Relaxed structures: Sc2S3

In Sc2S3, every Sc atom was replaced by Y, La or Lu. Each began in the structure of Sc2S3, and the atoms and the lattice relaxed within its symmetry.

Sc2S3 (C2/c), relaxed in r2SCAN (our DFT code):
{"group": "C2/c", "cell": {"a": 6.485, "b": 10.965, "c": 6.361, "beta": 109.93}, "sites": [["S", "4d", 0.25, 0.25, 0.5], ["S", "8f", 0.2309, 0.4117, 0.0001], ["Sc", "4e", 0, 0.2436, 0.75], ["Sc", "4e", 0, 0.412, 0.25]]}

Sc2S3 (C2/c), relaxed in PBEsol (our DFT code):
{"group": "C2/c", "cell": {"a": 6.39, "b": 10.842, "c": 6.277, "beta": 109.76}, "sites": [["S", "4d", 0.25, 0.25, 0.5], ["S", "8f", 0.2349, 0.413, 0.9996], ["Sc", "4e", 0, 0.2444, 0.75], ["Sc", "4e", 0, 0.4129, 0.25]]}

Sc2S3 (C2/c), relaxed in r2SCAN+D3(BJ) (our DFT code):
{"group": "C2/c", "cell": {"a": 6.423, "b": 10.905, "c": 6.325, "beta": 109.8}, "sites": [["S", "4d", 0.25, 0.25, 0.5], ["S", "8f", 0.234, 0.4127, 0], ["Sc", "4e", 0, 0.2443, 0.75], ["Sc", "4e", 0, 0.4127, 0.25]]}

Sc2S3 (C2/c), relaxed in optB88-vdW (CP2K):
{"group": "C2/c", "cell": {"a": 6.42, "b": 10.916, "c": 6.324, "beta": 109.71}, "sites": [["S", "4d", 0.25, 0.25, 0.5], ["S", "8f", 0.2355, 0.4131, 0.9997], ["Sc", "4e", 0, 0.2448, 0.75], ["Sc", "4e", 0, 0.4129, 0.25]]}

Y2S3 (C2/c), relaxed in r2SCAN (our DFT code):
{"group": "C2/c", "cell": {"a": 6.983, "b": 11.6, "c": 6.791, "beta": 109.84}, "sites": [["S", "4d", 0.25, 0.25, 0.5], ["S", "8f", 0.2231, 0.4098, 0.9967], ["Y", "4e", 0, 0.238, 0.75], ["Y", "4e", 0, 0.4123, 0.25]]}

Y2S3 (C2/c), relaxed in PBEsol (our DFT code):
{"group": "C2/c", "cell": {"a": 6.892, "b": 11.468, "c": 6.702, "beta": 109.63}, "sites": [["S", "4d", 0.25, 0.25, 0.5], ["S", "8f", 0.2254, 0.4105, 0.9958], ["Y", "4e", 0, 0.2385, 0.75], ["Y", "4e", 0, 0.4127, 0.25]]}

Y2S3 (C2/c), relaxed in r2SCAN+D3(BJ) (our DFT code):
{"group": "C2/c", "cell": {"a": 6.922, "b": 11.548, "c": 6.758, "beta": 109.69}, "sites": [["S", "4d", 0.25, 0.25, 0.5], ["S", "8f", 0.2259, 0.4106, 0.9965], ["Y", "4e", 0, 0.2386, 0.75], ["Y", "4e", 0, 0.4128, 0.25]]}

Y2S3 (C2/c), relaxed in optB88-vdW (CP2K):
{"group": "C2/c", "cell": {"a": 6.923, "b": 11.533, "c": 6.745, "beta": 109.49}, "sites": [["S", "4d", 0.25, 0.25, 0.5], ["S", "8f", 0.2266, 0.4109, 0.9954], ["Y", "4e", 0, 0.2385, 0.75], ["Y", "4e", 0, 0.4126, 0.25]]}

La2S3 (C2/c), relaxed in r2SCAN (our DFT code):
{"group": "C2/c", "cell": {"a": 7.605, "b": 12.141, "c": 7.252, "beta": 109.81}, "sites": [["La", "4e", 0, 0.229, 0.75], ["La", "4e", 0, 0.4107, 0.25], ["S", "4d", 0.25, 0.25, 0.5], ["S", "8f", 0.2071, 0.4045, 0.9914]]}

La2S3 (C2/c), relaxed in PBEsol (our DFT code):
{"group": "C2/c", "cell": {"a": 7.524, "b": 11.951, "c": 7.15, "beta": 109.51}, "sites": [["La", "4e", 0, 0.2277, 0.75], ["La", "4e", 0, 0.4109, 0.25], ["S", "4d", 0.25, 0.25, 0.5], ["S", "8f", 0.2062, 0.4042, 0.9893]]}

La2S3 (C2/c), relaxed in r2SCAN+D3(BJ) (our DFT code):
{"group": "C2/c", "cell": {"a": 7.547, "b": 12.068, "c": 7.21, "beta": 109.44}, "sites": [["La", "4e", 0, 0.2287, 0.75], ["La", "4e", 0, 0.4111, 0.25], ["S", "4d", 0.25, 0.25, 0.5], ["S", "8f", 0.2094, 0.4054, 0.9901]]}

La2S3 (C2/c), relaxed in optB88-vdW (CP2K):
{"group": "C2/c", "cell": {"a": 7.581, "b": 12.114, "c": 7.225, "beta": 109.33}, "sites": [["La", "4e", 0, 0.2285, 0.75], ["La", "4e", 0, 0.4109, 0.25], ["S", "4d", 0.25, 0.25, 0.5], ["S", "8f", 0.2105, 0.4059, 0.9895]]}

Lu2S3 (C2/c), relaxed in r2SCAN (our DFT code):
{"group": "C2/c", "cell": {"a": 6.767, "b": 11.348, "c": 6.613, "beta": 109.88}, "sites": [["Lu", "4e", 0, 0.2404, 0.75], ["Lu", "4e", 0, 0.4126, 0.25], ["S", "4d", 0.25, 0.25, 0.5], ["S", "8f", 0.2276, 0.4111, 0.9981]]}

Lu2S3 (C2/c), relaxed in PBEsol (our DFT code):
{"group": "C2/c", "cell": {"a": 6.683, "b": 11.234, "c": 6.533, "beta": 109.7}, "sites": [["Lu", "4e", 0, 0.2412, 0.75], ["Lu", "4e", 0, 0.4131, 0.25], ["S", "4d", 0.25, 0.25, 0.5], ["S", "8f", 0.2306, 0.412, 0.9975]]}

Lu2S3 (C2/c), relaxed in r2SCAN+D3(BJ) (our DFT code):
{"group": "C2/c", "cell": {"a": 6.706, "b": 11.295, "c": 6.58, "beta": 109.76}, "sites": [["Lu", "4e", 0, 0.2411, 0.75], ["Lu", "4e", 0, 0.4132, 0.25], ["S", "4d", 0.25, 0.25, 0.5], ["S", "8f", 0.2306, 0.4119, 0.998]]}

Lu2S3 (C2/c), relaxed in optB88-vdW (CP2K):
{"group": "C2/c", "cell": {"a": 6.725, "b": 11.32, "c": 6.591, "beta": 109.64}, "sites": [["Lu", "4e", 0, 0.2411, 0.75], ["Lu", "4e", 0, 0.4125, 0.25], ["S", "4d", 0.25, 0.25, 0.5], ["S", "8f", 0.2311, 0.4122, 0.9973]]}

Y2S3 (C2/c), held on the lattice of Sc2S3, relaxed in r2SCAN (our DFT code):
{"group": "C2/c", "cell": {"a": 6.485, "b": 10.965, "c": 6.361, "beta": 109.92}, "sites": [["S", "4d", 0.25, 0.25, 0.5], ["S", "8f", 0.2464, 0.0805, 0.999], ["Y", "4e", 0, 0.2469, 0.75], ["Y", "4e", 0, 0.4155, 0.25]]}

Y2S3 (C2/c), held on the lattice of Sc2S3, relaxed in PBEsol (our DFT code):
{"group": "C2/c", "cell": {"a": 6.39, "b": 10.842, "c": 6.277, "beta": 109.76}, "sites": [["S", "4d", 0.25, 0.25, 0.5], ["S", "8f", 0.2407, 0.0791, 0.9975], ["Y", "4e", 0, 0.2493, 0.75], ["Y", "4e", 0, 0.416, 0.25]]}

Y2S3 (C2/c), held on the lattice of Sc2S3, relaxed in r2SCAN+D3(BJ) (our DFT code):
{"group": "C2/c", "cell": {"a": 6.423, "b": 10.905, "c": 6.325, "beta": 109.8}, "sites": [["S", "4d", 0.25, 0.25, 0.5], ["S", "8f", 0.2427, 0.0797, 0.9985], ["Y", "4e", 0, 0.2483, 0.75], ["Y", "4e", 0, 0.4159, 0.25]]}

Y2S3 (C2/c), held on the lattice of Sc2S3, relaxed in optB88-vdW (CP2K):
{"group": "C2/c", "cell": {"a": 6.42, "b": 10.916, "c": 6.325, "beta": 109.71}, "sites": [["S", "4d", 0.25, 0.25, 0.5], ["S", "8f", 0.2405, 0.0792, 0.9982], ["Y", "4e", 0, 0.2493, 0.75], ["Y", "4e", 0, 0.4161, 0.25]]}
